Relaxed structures: TaCu

One point defect at a time was put into TaCu: Cu-on-Ta antisite; H interstitial. The perfect cell has 32 atoms. Its lattice was held, and the atoms relaxed.

TaCu (R-3m), relaxed in PBE (Quantum ESPRESSO):
{"group": "R-3m", "cell": {"a": 2.797, "c": 13.833}, "sites": [["Cu", "3a", 0, 0, 0], ["Ta", "3b", 0, 0, 0.5]]}

A neutral Cu-on-Ta antisite in TaCu (R-3m), 32-atom cell, relaxed in PBE (Quantum ESPRESSO):
{"group": "R-3m", "cell": {"a": 11.188, "c": 13.833}, "sites": [["Cu", "3a", 0, 0, 0], ["Cu", "3b", 0, 0, 0.5], ["Cu", "9d", 0, 0.5, 0.5], ["Cu", "18g", 0, 0.2496, 0.5], ["Cu", "18h", 0.0814, 0.1627, 0.1632], ["Ta", "9e", 0, 0.5, 0], ["Ta", "18f", 0, 0.2509, 0], ["Ta", "18h", 0.0831, 0.1662, 0.6679]]}

A neutral H interstitial in TaCu (R-3m), 32-atom cell, relaxed in PBE (Quantum ESPRESSO):
{"group": "R3m", "cell": {"a": 11.188, "c": 13.833}, "sites": [["Cu", "3a", 0, 0, 0.0001], ["Cu", "9b", 0.0917, 0.1834, 0.6657], ["Cu", "9b", 0.1631, 0.0816, 0.3342], ["Cu", "9b", 0.1682, 0.3363, 0.3328], ["Cu", "18c", 0.0031, 0.2504, 0.9998], ["H", "3a", 0, 0, 0.7478], ["Ta", "3a", 0, 0, 0.5037], ["Ta", "9b", 0.0834, 0.1668, 0.1674], ["Ta", "9b", 0.1682, 0.0841, 0.8341], ["Ta", "9b", 0.1684, 0.3367, 0.8345], ["Ta", "18c", 0.0839, 0.417, 0.1655]]}
